Relaxed structures: PbCdSn2Te4

In PbCdSn2Te4, every Te atom was replaced by S or Se. Each began in the structure of PbCdSn2Te4, and the atoms and the lattice relaxed within its symmetry.

PbCdSn2Te4 (C2/m), relaxed in LDA (CP2K):
{"group": "C2/m", "cell": {"a": 14.459, "b": 4.39, "c": 7.651, "beta": 100.02}, "sites": [["Cd", "2a", 0, 0, 0], ["Pb", "2d", 0, 0.5, 0.5], ["Sn", "4i", 0.2455, 0, 0.7507], ["Te", "4i", 0.1188, 0.5, 0.8855], ["Te", "4i", 0.1275, 0, 0.3658]]}

PbCdSn2S4 (C2/m), unstable to distortion according to a learned potential, relaxed in r2SCAN (our DFT code):
{"group": "C2/m", "cell": {"a": 13.502, "b": 4.109, "c": 7.198, "beta": 100.75}, "sites": [["Cd", "2a", 0, 0, 0], ["Pb", "2d", 0, 0.5, 0.5], ["S", "4i", 0.1164, 0, 0.3379], ["S", "4i", 0.1235, 0.5, 0.8945], ["Sn", "4i", 0.2406, 0.5, 0.2338]]}

PbCdSn2S4 (C2/m), unstable to distortion according to a learned potential, relaxed in LDA (CP2K):
{"group": "C2/m", "cell": {"a": 13.151, "b": 4.014, "c": 6.989, "beta": 100.21}, "sites": [["Cd", "2a", 0, 0, 0], ["Pb", "2d", 0, 0.5, 0.5], ["S", "4i", 0.1184, 0.5, 0.89], ["S", "4i", 0.1254, 0, 0.3582], ["Sn", "4i", 0.2487, 0.5, 0.2438]]}

PbCdSn2Se4 (C2/m), relaxed in r2SCAN (our DFT code):
{"group": "C2/m", "cell": {"a": 13.949, "b": 4.248, "c": 7.412, "beta": 100.55}, "sites": [["Cd", "2a", 0, 0, 0], ["Pb", "2d", 0, 0.5, 0.5], ["Se", "4i", 0.1197, 0.5, 0.8907], ["Se", "4i", 0.1233, 0, 0.3524], ["Sn", "4i", 0.2462, 0.5, 0.2401]]}
